Relaxed structures: ZrB

In ZrB, every Zr atom was replaced by Fe or Co. Each began in the structure of ZrB, and the atoms and the lattice relaxed within its symmetry.

ZrB (Pnma), relaxed in LDA (GPAW):
{"group": "Pnma", "cell": {"a": 6.493, "b": 3.198, "c": 4.963}, "sites": [["B", "4c", 0.0265, 0.25, 0.5865], ["Zr", "4c", 0.1762, 0.25, 0.1268]]}

ZrB (Pnma), relaxed in mBEEF (VASP):
{"group": "Pnma", "cell": {"a": 6.6, "b": 3.235, "c": 5.02}, "sites": [["B", "4c", 0.0276, 0.25, 0.588], ["Zr", "4c", 0.1775, 0.25, 0.1275]]}

FeB (Pnma), spin-polarized, relaxed in r2SCAN (our DFT code):
{"group": "Pnma", "cell": {"a": 5.488, "b": 2.918, "c": 4.071}, "sites": [["B", "4c", 0.0355, 0.25, 0.6142], ["Fe", "4c", 0.1794, 0.25, 0.1192]]}

FeB (Pnma), spin-polarized, relaxed in HSE06 (our DFT code) (doubtful):
{"group": "Pnma", "cell": {"a": 5.644, "b": 2.964, "c": 4.234}, "sites": [["B", "4c", 0.0293, 0.25, 0.5917], ["Fe", "4c", 0.1682, 0.25, 0.1128]]}

CoB (Pnma), relaxed in r2SCAN (our DFT code):
{"group": "Pnma", "cell": {"a": 5.114, "b": 3.044, "c": 3.881}, "sites": [["B", "4c", 0.0322, 0.25, 0.6252], ["Co", "4c", 0.1772, 0.25, 0.1276]]}

CoB (Pnma), relaxed in mBEEF (VASP):
{"group": "Pnma", "cell": {"a": 5.083, "b": 3.029, "c": 3.865}, "sites": [["B", "4c", 0.0315, 0.25, 0.6245], ["Co", "4c", 0.1769, 0.25, 0.1278]]}

CoB (Pnma), relaxed in HSE06 (our DFT code):
{"group": "Pnma", "cell": {"a": 5.049, "b": 3.05, "c": 3.853}, "sites": [["B", "4c", 0.0321, 0.25, 0.6263], ["Co", "4c", 0.1777, 0.25, 0.1284]]}
